Relaxed structures: RuNiGe2

Films of RuNiGe2 with (001) faces were cut to different thicknesses. Each has the bulk's composition, and bare surfaces. The in-plane lattice was held at the bulk's, and all atoms relaxed.

RuNiGe2 (P21), relaxed in PBEsol (GPAW):
{"group": "P2_1", "cell": {"a": 4.7, "b": 4.76, "c": 4.74, "beta": 90.1}, "sites": [["Ge", "2a", 0.1558, 0.158, 0.5883], ["Ge", "2a", 0.3308, 0.8402, 0.0962], ["Ni", "2a", 0.1386, 0.3624, 0.1086], ["Ru", "2a", 0.3522, 0.6394, 0.6247]]}

The (001) surface of RuNiGe2 (P21), 4.7 Å film, relaxed in PBEsol (GPAW):
8
Lattice="4.7596 0 0 0 4.7001 0 0 0 16.8987" pbc="T T F"
Ge 4.325 1.798 6.915
Ni 0.475 4.19 7.143
Ge 2.828 4.183 7.466
Ru 1.891 1.82 7.707
Ru 4.271 2.864 9.191
Ge 0.448 0.502 9.433
Ni 2.855 0.495 9.755
Ge 1.945 2.886 9.984

The (001) surface of RuNiGe2 (P21), 9.5 Å film, relaxed in PBEsol (GPAW):
16
Lattice="4.7596 0 0 0 4.7001 0 0 0 21.6346" pbc="T T F"
Ge 4.374 1.083 6.361
Ru 1.971 1.335 6.859
Ge 2.821 3.59 7.463
Ni 0.444 4.13 8.068
Ge 0.811 1.674 8.911
Ni 3.047 0.569 9.106
Ru 3.998 3 10.178
Ge 1.573 3.941 10.371
Ge 3.953 0.736 11.263
Ru 1.618 1.677 11.456
Ni 0.667 4.107 12.529
Ge 3.19 3.002 12.723
Ni 2.824 0.547 13.567
Ge 0.441 1.086 14.172
Ru 4.351 3.342 14.776
Ge 1.995 3.593 15.273

The (001) surface of RuNiGe2 (P21), 14.2 Å film, relaxed in PBEsol (GPAW):
24
Lattice="4.7596 0 0 0 4.7001 0 0 0 26.3706" pbc="T T F"
Ge 4.337 1.082 6.366
Ru 1.942 1.34 6.829
Ge 2.792 3.6 7.458
Ni 0.417 4.138 8.037
Ge 0.81 1.685 8.892
Ni 3.039 0.577 9.101
Ru 4.034 3.016 10.2
Ge 1.585 3.94 10.393
Ge 4.029 0.721 11.246
Ru 1.711 1.647 11.417
Ge 3.168 3.13 12.705
Ni 0.694 4.035 12.695
Ni 3.074 0.634 13.675
Ge 0.788 1.538 13.666
Ru 4.091 3.021 14.954
Ge 1.649 3.947 15.124
Ge 3.965 0.729 15.978
Ru 1.654 1.652 16.171
Ni 0.659 4.091 17.269
Ge 3.19 2.983 17.478
Ni 2.797 0.531 18.333
Ge 0.412 1.068 18.913
Ru 4.322 3.329 19.542
Ge 1.957 3.587 20.005
